Relaxed structures: Hf2Se3Te

The Se and Te atoms of Hf2Se3Te were arranged in different patterns on the sites that they share. All patterns used one cell of 12 atoms with 8 of these sites, and the atoms and the lattice relaxed.

Hf2Se3Te (Pm), relaxed in PBE+D3(BJ) (GPAW):
{"group": "Pm", "cell": {"a": 6.271, "b": 3.752, "c": 6.5, "beta": 90.33}, "sites": [["Hf", "1a", 0.0067, 0, 0.7565], ["Hf", "1b", 0.0009, 0.5, 0.2474], ["Se", "1a", 0.7523, 0, 0.0837], ["Se", "1b", 0.2591, 0.5, 0.9199], ["Se", "1b", 0.7595, 0.5, 0.5834], ["Te", "1a", 0.3002, 0, 0.4203]]}

Hf2Se3Te (Cm), P3m1 order, relaxed in PBE+D3(BJ) (GPAW):
{"group": "Cm", "cell": {"a": 6.481, "b": 3.758, "c": 12.457, "beta": 90.12}, "sites": [["Hf", "2a", 0.0018, 0.5, 0.5021], ["Hf", "2a", 0.0019, 0.5, 0.0206], ["Se", "2a", 0.1686, 0, 0.1433], ["Se", "2a", 0.1687, 0, 0.6287], ["Se", "2a", 0.3352, 0.5, 0.3758], ["Te", "2a", 0.3351, 0.5, 0.8688]]}
